BaSrNi4Zn6 (Amm2)

This crystal was modelled from SrNi2Zn3 (Cmcm) by replacing 50% of the Sr by Ba in an ordered pattern.

r2SCAN: meta-GGA DFT (VASP), gave the structure
PBEsol: plane-wave DFT (GPAW), relaxed for itself
SevenNet-l3i5: machine-learned potential, relaxed for itself

Computing times, on virtual CPUs of a shared Intel Xeon server
Method | k-points | One run
r2SCAN (VASP) | 6×6×7 | not given
r2SCAN (GPAW) | 6×6×7 | 50 min on 8 CPUs
PBEsol (GPAW) | 6×6×7 | 10 min on 8 CPUs
TM (VASP) | 6×6×7 | not given
SevenNet-l3i5 | n/a | under 1 s on 1 CPU
PBEsol+DMFT (w2dynamics) | 8×6×6 | not given
One run is the wall time to compute the 12-atom cell from scratch, at fixed geometry with those k-points, plus any analysis of its bands, orbitals and charges, which differs between methods. DMFT's k-points and times are for primitive cells, which can have fewer atoms, and one run covers its bands and all the iterations of its loop.

The properties listed below are for a state with no moment on Ni. The density of states is a broadened average over interpolated bands, and can be 20% or more from the value at the Fermi level itself.

The crystal is orthorhombic (Amm2). Its primitive cell in fractional coordinates:
a, b, c = 6.472, 6.472, 5.146 Å; α, β, γ = 90°, 90°, 75.4°
Ni 0.298 0.3011 0.9987
Ni 0.6989 0.702 0.9987
Ni 0.6989 0.702 0.5013
Ni 0.298 0.3011 0.5013
Zn 0.4347 0.5653 0.25
Zn 0.5643 0.4357 0.75
Zn 0.428 0.972 0.25
Zn 0.5597 0.0284 0.75
Zn 0.9716 0.4403 0.75
Zn 0.028 0.572 0.25
Ba 0.8453 0.1547 0.25
Sr 0.1746 0.8254 0.75

Property | Method and value
Formation energy (eV/atom) | r2SCAN gives −0.247, PBEsol gives −0.236, SevenNet-l3i5 gives −0.269
Volume per atom (Å³) | r2SCAN gives 17.38, PBEsol gives 16.98, SevenNet-l3i5 gives 17.88
Bulk modulus (GPa) | SevenNet-l3i5 gives 75
Density of states within 0.4 eV of E_F (states/eV per atom) | r2SCAN gives 0.53, PBEsol gives 0.56

It has no band gap in r2SCAN. Dynamical mean-field theory (PBEsol+DMFT in w2dynamics; U = 8.5 eV and J = 0.93 eV on Ni d) describes the paramagnet at 600 K. Such results depend on U and J. The paramagnet is a Fermi liquid. It has a mass enhancement of 1.1 and no large unscreened d moment.

At 0 K, SevenNet-l3i5 finds no imaginary vibration in a supercell of 24 atoms. Its r2SCAN energy of mixing from SrNi2Zn3 and BaNi2Zn3 in the Cmcm structure is +5 meV/atom.